SrCaAu2 (Fm-3m)

SrCaAu2 was built from SrCaAg2 (Fm-3m) by replacing Ag by Au.

Structure relaxed by r2SCAN in our DFT code. Relaxed separately: the hybrid HSE06 (our DFT code).

Computing times, on virtual CPUs of a shared AMD EPYC server
Method | k-points | One run
r2SCAN (our DFT code) | 9×9×9 | 29 s on 1 CPU
r2SCAN+SOC (our DFT code) | 9×9×9 | 43 s on 1 CPU
HSE06 (our DFT code) | 7×7×7 | 31 s on 4 CPUs
One run is the wall time to compute the 4-atom cell from scratch, at fixed geometry with those k-points, plus any analysis of its bands, orbitals and charges, which differs between methods.

The plasma energy is the unscreened one, from the bands' slopes on the Fermi surface, which was sampled on a fine grid of its own, and not on the k-mesh. It is not the plasmon's energy, which is shifted by transitions between bands. Among metals that have been measured, Drude fits to optical data mostly come within 10% of such values for simple and noble metals. They are up to about 40% lower for transition metals and their compounds, and lower still for strongly correlated ones. Spin-orbit coupling can matter with Au: in tests on metals with 5d elements, it lowered the plasma energy by 5% typically and 17% at most. The resistivity is only the part that phonons cause in a perfect, ordered crystal, by the Boltzmann equation with harmonic phonons and no thermal expansion. ABINIT's is scaled to our DFT code's PBEsol plasma energy. In tests, half of 74 compounds measured 1.1 to 2 times r2SCAN's value, or 1.2 to 2.1 times PBEsol's, in part from their defects. A quarter measured more, carbides often several times as much, and a few about a third less than was computed. Spin-orbit coupling is left out, and can matter with Au: in tests with Ta, W, Re, Ir and Pt, leaving it out put the resistivity 4 to 36% low. HSE06 tends to make a metal's bands too wide and its moments too large, so a GGA is often nearer to measurement.

Method | Formation energy (eV/atom) | Volume per atom (Å³) | Resistivity from phonons at 300 K (mean over directions), in μΩ cm | Drude plasma energy (mean over directions), in eV
r2SCAN | −0.769 | 25.61 | 13.3 | 6.09
HSE06 | −0.670 | 26.48 | n/a | n/a

It has no band gap in r2SCAN. It has none in HSE06 either. LDA in the program VASP disagrees on the volume per atom, giving 23.69 Å³.

At 0 K, r2SCAN finds no imaginary vibration in a supercell of 32 atoms.

The crystal is cubic (Fm-3m). Its primitive cell in extended XYZ format, in Å:
4
Lattice="0 3.7137 3.7137 3.7137 0 3.7137 3.7137 3.7137 0" pbc="T T T"
Ca 3.714 3.714 3.714
Sr 0 0 0
Au 1.857 1.857 1.857
Au 5.571 5.571 5.571